Relaxed structures: BaCaSb

In BaCaSb, a fraction x of the Ca atoms was replaced by Sc. Every composition used one cell of 12 atoms with 4 of these sites, and the atoms and the lattice relaxed.

BaCaSb (P4/nmm), relaxed in HSE12s (our DFT code):
{"group": "P4/nmm", "origin": 2, "cell": {"a": 5.006, "c": 8.976}, "sites": [["Ba", "2c", 0.25, 0.25, 0.6372], ["Ca", "2a", 0.25, 0.75, 0], ["Sb", "2c", 0.25, 0.25, 0.2315]]}

Ba4Ca3ScSb4 (I-42m), relaxed in vdW-DF3-opt1 (Quantum ESPRESSO):
{"group": "I-42m", "cell": {"a": 6.862, "c": 17.585}, "sites": [["Ba", "8i", 0.2483, 0.2483, 0.3203], ["Ca", "2b", 0, 0, 0.5], ["Ca", "4c", 0, 0.5, 0], ["Sb", "8i", 0.2398, 0.2398, 0.1134], ["Sc", "2a", 0, 0, 0]]}

Ba4Ca3ScSb4 (I-42m), relaxed in r2SCAN (our DFT code):
{"group": "I-42m", "cell": {"a": 6.941, "c": 17.988}, "sites": [["Ba", "8i", 0.2488, 0.2488, 0.3212], ["Ca", "2b", 0, 0, 0.5], ["Ca", "4c", 0, 0.5, 0], ["Sb", "8i", 0.2401, 0.2401, 0.1137], ["Sc", "2a", 0, 0, 0]]}

Ba4Ca3ScSb4 (I-42m), relaxed in HSE06 (our DFT code):
{"group": "I-42m", "cell": {"a": 6.923, "c": 18.07}, "sites": [["Ba", "8i", 0.2472, 0.2472, 0.321], ["Ca", "2b", 0, 0, 0.5], ["Ca", "4c", 0, 0.5, 0], ["Sb", "8i", 0.2378, 0.2378, 0.1139], ["Sc", "2a", 0, 0, 0]]}

Ba2CaScSb2 (P-4m2), relaxed in PBEsol (our DFT code):
{"group": "P-4m2", "cell": {"a": 4.775, "c": 8.827}, "sites": [["Ba", "2g", 0, 0.5, 0.3545], ["Ca", "1b", 0.5, 0.5, 0], ["Sb", "2g", 0, 0.5, 0.7773], ["Sc", "1a", 0, 0, 0]]}

Ba2CaScSb2 (P-4m2), relaxed in vdW-DF3-opt1 (Quantum ESPRESSO):
{"group": "P-4m2", "cell": {"a": 4.776, "c": 8.824}, "sites": [["Ba", "2g", 0, 0.5, 0.356], ["Ca", "1b", 0.5, 0.5, 0], ["Sb", "2g", 0, 0.5, 0.7775], ["Sc", "1a", 0, 0, 0]]}

Ba2CaScSb2 (P-4m2), relaxed in HSE12s (our DFT code):
{"group": "P-4m2", "cell": {"a": 4.814, "c": 9.116}, "sites": [["Ba", "2g", 0, 0.5, 0.3514], ["Ca", "1b", 0.5, 0.5, 0], ["Sb", "2g", 0, 0.5, 0.78], ["Sc", "1a", 0, 0, 0]]}

Ba2CaScSb2 (P-4m2), relaxed in HSE06 (our DFT code):
{"group": "P-4m2", "cell": {"a": 4.806, "c": 9.147}, "sites": [["Ba", "2g", 0, 0.5, 0.3496], ["Ca", "1b", 0.5, 0.5, 0], ["Sb", "2g", 0, 0.5, 0.779], ["Sc", "1a", 0, 0, 0]]}

Ba4CaSc3Sb4 (I-42m), relaxed in vdW-DF3-opt1 (Quantum ESPRESSO):
{"group": "I-42m", "cell": {"a": 6.646, "c": 17.682}, "sites": [["Ba", "8i", 0.2481, 0.2481, 0.6767], ["Ca", "2b", 0, 0, 0.5], ["Sb", "8i", 0.2417, 0.2417, 0.8916], ["Sc", "2a", 0, 0, 0], ["Sc", "4c", 0, 0.5, 0]]}

Ba4CaSc3Sb4 (I-42m), relaxed in r2SCAN (our DFT code):
{"group": "I-42m", "cell": {"a": 6.662, "c": 19.171}, "sites": [["Ba", "8i", 0.2481, 0.2481, 0.6666], ["Ca", "2b", 0, 0, 0.5], ["Sb", "8i", 0.2416, 0.2416, 0.8969], ["Sc", "2a", 0, 0, 0], ["Sc", "4c", 0, 0.5, 0]]}

BaScSb (P4/nmm), relaxed in vdW-DF3-opt1 (Quantum ESPRESSO):
{"group": "P4/nmm", "origin": 2, "cell": {"a": 4.621, "c": 8.902}, "sites": [["Ba", "2c", 0.25, 0.25, 0.6498], ["Sb", "2c", 0.25, 0.25, 0.2115], ["Sc", "2a", 0.25, 0.75, 0]]}
